Crystal record: AgTiGe (P-62m)

The starting structure is that of TiCoGe (P-62m), with Co replaced by Ag.

How was it computed?
The geometry is from PBE (420 eV cutoff) under symmetry constraints. Values from the machine-learned potential PET-OMat-S follow a separate relaxation.

Computing times, on virtual CPUs of a shared Intel Xeon (Granite Rapids) server
Method | k-points | One run
PBE | 6×6×9 | 57 s on 6 CPUs
PET-OMat-S | n/a | under 1 s on 1 CPU
One run is the wall time to compute the 9-atom cell from scratch, at fixed geometry with those k-points, plus any analysis of its bands, orbitals and charges, which differs between methods.

The density of states is a broadened average over interpolated bands, and can be 20% or more from the value at the Fermi level itself. The spins were started parallel, and another order may lie lower.

What does the calculation predict?
Property | PBE | PET-OMat-S
Formation energy (eV/atom) | −0.190 | −0.206
Spin moment per atom (μB) | 0.18 | n/a
Volume per atom (Å³) | 17.05 | 17.02
Bulk modulus (GPa) | n/a | 110
Density of states at E_F (states/eV per atom) | 0.84 | n/a

It has no band gap in PBE, and the states at the Fermi level are mainly Ti d.

What is known of its stability?
At 0 K, PET-OMat-S finds it unstable, with imaginary vibration in a supercell of 72 atoms (down to 34i cm⁻¹).

Where are the atoms?
The crystal is hexagonal (P-62m). Its primitive cell in extended XYZ format, in Å:
9
Lattice="6.7384 0 0 -3.3692 5.8356 0 0 0 3.9021" pbc="T T T"
Ti 3.962 0 1.951
Ti 1.388 2.405 1.951
Ti -1.981 3.431 1.951
Ge 0 3.89 0
Ge 3.369 1.945 0
Ge 0 0 1.951
Ag 1.726 0 0
Ag 2.506 4.341 0
Ag -0.863 1.495 0